Relaxed structures: Zn3Si2GeN6

In Zn3Si2GeN6, one Si atom in 6 was replaced by Al, Ga or In. All runs used one cell of 36 atoms, in which the atoms and the lattice relaxed.

Zn3Si2GeN6 (P31m), relaxed in r2SCAN (VASP):
{"group": "P31m", "cell": {"a": 5.346, "c": 5.245}, "sites": [["Ge", "1a", 0, 0, 0.9723], ["N", "1a", 0, 0, 0.6352], ["N", "2b", "1/3", "2/3", 0.6677], ["N", "3c", 0, 0.6482, 0.1075], ["Si", "2b", "1/3", "2/3", 0.982], ["Zn", "3c", 0, 0.6577, 0.5069]]}

Al substituting for Si in Zn3Si2GeN6 (P31m), 1 in 6, spin-polarized, relaxed in r2SCAN (VASP):
{"group": "R3", "cell": {"a": 9.269, "c": 15.754}, "sites": [["Al", "3a", 0, 0, 0.4486], ["Ge", "9b", 0.0002, 0.6642, 0.7855], ["N", "3a", 0, 0, 0.2229], ["N", "3a", 0, 0, 0.5625], ["N", "3a", 0, 0, 0.8887], ["N", "9b", 0.0003, 0.6667, 0.2321], ["N", "9b", 0.0007, 0.3335, 0.8887], ["N", "9b", 0.2096, 0.437, 0.074], ["N", "9b", 0.215, 0.4493, 0.4096], ["N", "9b", 0.2159, 0.1004, 0.0758], ["Si", "3a", 0, 0, 0.1172], ["Si", "3a", 0, 0, 0.7831], ["Si", "9b", 0.0005, 0.3311, 0.1162], ["Zn", "9b", 0.2187, 0.4465, 0.276], ["Zn", "9b", 0.2191, 0.4458, 0.9429], ["Zn", "9b", 0.2194, 0.4469, 0.6083]]}

Ga substituting for Si in Zn3Si2GeN6 (P31m), 1 in 6, spin-polarized, relaxed in r2SCAN (VASP):
{"group": "R3", "cell": {"a": 9.288, "c": 15.775}, "sites": [["Ga", "3a", 0, 0, 0.7846], ["Ge", "9b", 0.001, 0.6646, 0.1185], ["N", "3a", 0, 0, 0.2218], ["N", "3a", 0, 0, 0.5561], ["N", "3a", 0, 0, 0.9016], ["N", "9b", 0.0002, 0.6671, 0.8983], ["N", "9b", 0.0005, 0.3334, 0.2218], ["N", "9b", 0.2072, 0.4317, 0.4061], ["N", "9b", 0.2147, 0.449, 0.7431], ["N", "9b", 0.2158, 0.1005, 0.409], ["Si", "3a", 0, 0, 0.1162], ["Si", "3a", 0, 0, 0.4504], ["Si", "9b", 0.0031, 0.3364, 0.116], ["Zn", "9b", 0.2172, 0.4434, 0.6099], ["Zn", "9b", 0.2191, 0.4456, 0.2758], ["Zn", "9b", 0.2195, 0.4468, 0.9412]]}

In substituting for Si in Zn3Si2GeN6 (P31m), 1 in 6, relaxed in r2SCAN (VASP):
{"group": "R3", "cell": {"a": 9.355, "c": 15.832}, "sites": [["Ge", "9b", 0.0007, 0.6713, 0.4512], ["In", "3a", 0, 0, 0.7872], ["N", "3a", 0, 0, 0.2213], ["N", "3a", 0, 0, 0.5562], ["N", "3a", 0, 0, 0.9161], ["N", "9b", 0.0003, 0.6679, 0.8975], ["N", "9b", 0.0006, 0.3335, 0.5545], ["N", "9b", 0.2, 0.4169, 0.4034], ["N", "9b", 0.2135, 0.4475, 0.7441], ["N", "9b", 0.2157, 0.1013, 0.409], ["Si", "3a", 0, 0, 0.1154], ["Si", "3a", 0, 0, 0.4503], ["Si", "9b", 0.0062, 0.3382, 0.1156], ["Zn", "9b", 0.2145, 0.4381, 0.612], ["Zn", "9b", 0.2185, 0.4438, 0.2741], ["Zn", "9b", 0.2194, 0.4467, 0.9397]]}

In substituting for Si in Zn3Si2GeN6 (P31m), 1 in 6, relaxed in PBE (VASP):
{"group": "R3", "cell": {"a": 9.45, "c": 15.991}, "sites": [["Ge", "9b", 0.0012, 0.672, 0.4517], ["In", "3a", 0, 0, 0.787], ["N", "3a", 0, 0, 0.2214], ["N", "3a", 0, 0, 0.5563], ["N", "3a", 0, 0, 0.9156], ["N", "9b", 0.0006, 0.3336, 0.5545], ["N", "9b", 0.0014, 0.6667, 0.5645], ["N", "9b", 0.1994, 0.4169, 0.4033], ["N", "9b", 0.213, 0.448, 0.7441], ["N", "9b", 0.2153, 0.1008, 0.409], ["Si", "3a", 0, 0, 0.1157], ["Si", "3a", 0, 0, 0.4505], ["Si", "9b", 0.0065, 0.3382, 0.1157], ["Zn", "9b", 0.2146, 0.439, 0.6119], ["Zn", "9b", 0.2183, 0.4436, 0.2738], ["Zn", "9b", 0.2195, 0.4466, 0.9393]]}
